Computed properties of Al4NAsBiSb (Pm)

This crystal was built from B4PAsSb2 (R3m; itself made from BAs by substitution) by replacing 50% of the Sb by Bi in an ordered pattern, then replacing B by Al, then replacing P by N.

Structure relaxed by r2SCAN in the program VASP. Relaxed separately: PBEsol (VASP) and the machine-learned potential PET-OMAD-S.

Computing times, on virtual CPUs of a shared Intel Xeon server
Method | k-points | One run
r2SCAN (VASP) | 6×4×2 | 3.7 min on 4 CPUs
PBEsol (VASP) | 6×4×2 | 3.7 min on 2 CPUs
PBEsol0 (VASP) | 3×2×1 | 4 min on 2 CPUs
HSE06 (VASP) | 3×2×1 | 4 min on 2 CPUs
PET-OMAD-S | n/a | under 1 s on 1 CPU
One run is the wall time to compute the 16-atom cell from scratch, at fixed geometry with those k-points, plus any analysis of its bands, orbitals and charges, which differs between methods.

An atom moved by 1.6 Å as the cell relaxed, so its bonds may not be those that it was built with.

The crystal is monoclinic (Pm). Its primitive cell in fractional coordinates:
a, b, c = 4.083, 7.395, 13.205 Å; α, β, γ = 106.29°, 90°, 90°
Al 0 0.0355 0.1455
Al 0.5 0.4631 0.1386
Al 0 0.7867 0.4256
Al 0.5 0.3009 0.4541
Al 0.5 0.0786 0.6837
Al 0 0.6092 0.7
Al 0 0.2917 0.9744
Al 0.5 0.0468 0.9762
N 0 0.0569 0.0087
N 0.5 0.3096 0.0004
As 0.5 0.9825 0.49
As 0 0.5038 0.5043
Bi 0 0.7029 0.2009
Bi 0 0.3015 0.7681
Sb 0.5 0.2167 0.2484
Sb 0.5 0.8137 0.7811

Formation energy (eV/atom): r2SCAN gives −0.340, PBEsol gives −0.219, PET-OMAD-S gives −0.228
Volume per atom (Å³): r2SCAN gives 23.92, PBEsol gives 23.83, PET-OMAD-S gives 23.71
Bulk modulus (GPa): PET-OMAD-S gives 55

It has no band gap in r2SCAN. mBJ in the program VASP has no result, as it failed a test of convergence.

At 0 K, PET-OMAD-S finds no imaginary vibration in a supercell of 32 atoms.